Relaxed structures: TaNbP2

Films of TaNbP2 with (100) faces were cut to different thicknesses. Each has the bulk's composition, and bare surfaces. Indices refer to the conventional cell of the ordered crystal (Imm2). On the tetragonal axes of the simpler crystal in which Nb and Ta aren't told apart, (100) is of the type {100}. The in-plane lattice was held at the bulk's, and all atoms relaxed.

The (100) surface of TaNbP2 (Imm2), 5.0 Å film, relaxed in PBE (GPAW):
12
Lattice="3.3482 0 0 0 11.4268 0 0 0 16.3332" pbc="T T F"
P 1.674 3.977 6.489
P 0 1.005 6.576
Ta 0 5.801 6.563
Nb 1.674 8.355 6.554
Nb 0 2.921 8.167
P 1.674 6.618 8.167
P 0 9.38 8.167
Ta 1.674 11.412 8.167
P 0 1.005 9.757
P 1.674 3.977 9.844
Ta 0 5.801 9.77
Nb 1.674 8.355 9.779

The (100) surface of TaNbP2 (Imm2), 6.7 Å film, relaxed in PBE (GPAW):
16
Lattice="3.3482 0 0 0 11.4268 0 0 0 17.9997" pbc="T T F"
P 0 0.991 6.362
P 1.674 4.049 6.464
Ta 0 5.862 6.738
Nb 1.674 8.319 6.712
Nb 0 2.878 7.972
Ta 1.674 11.393 7.964
P 0 9.414 8.188
P 1.674 6.639 8.421
P 0 0.926 9.579
P 1.674 3.701 9.812
Ta 0 5.68 10.035
Nb 1.674 8.592 10.028
Ta 1.674 0.149 11.262
Nb 0 2.606 11.288
P 0 9.763 11.536
P 1.674 6.704 11.638

The (100) surface of TaNbP2 (Imm2), 8.3 Å film, relaxed in PBE (GPAW):
20
Lattice="3.3482 0 0 0 11.4268 0 0 0 19.6663" pbc="T T F"
P 0 0.966 6.496
P 1.674 3.995 6.486
Ta 0 5.824 6.6
Nb 1.674 8.36 6.585
Ta 1.674 0.03 8.141
Nb 0 2.866 8.072
P 0 9.478 8.106
P 1.674 6.651 8.249
P 0 0.985 9.833
P 1.674 3.74 9.833
Ta 0 5.648 9.833
Nb 1.674 8.586 9.833
P 1.674 6.651 11.417
Ta 1.674 0.03 11.526
Nb 0 2.866 11.595
P 0 9.478 11.561
Ta 0 5.824 13.066
Nb 1.674 8.36 13.081
P 0 0.966 13.17
P 1.674 3.995 13.181

The (100) surface of TaNbP2 (Imm2), 10.0 Å film, relaxed in PBE (GPAW):
24
Lattice="3.3482 0 0 0 11.4268 0 0 0 21.3329" pbc="T T F"
P 0 0.98 6.437
P 1.674 4.011 6.434
Ta 0 5.839 6.677
Nb 1.674 8.36 6.662
Ta 1.674 0.006 8.045
Nb 0 2.886 7.997
P 0 9.456 8.161
P 1.674 6.637 8.326
P 0 0.961 9.722
P 1.674 3.778 9.767
Nb 1.674 8.572 9.911
Ta 0 5.694 9.951
Nb 0 2.859 11.422
Ta 1.674 11.408 11.381
P 1.674 6.675 11.611
P 0 9.491 11.566
P 0 0.924 13.007
P 1.674 3.742 13.172
Ta 0 5.719 13.288
Nb 1.674 8.599 13.336
Ta 1.674 0.125 14.656
Nb 0 2.646 14.671
P 1.674 6.694 14.896
P 0 9.724 14.899
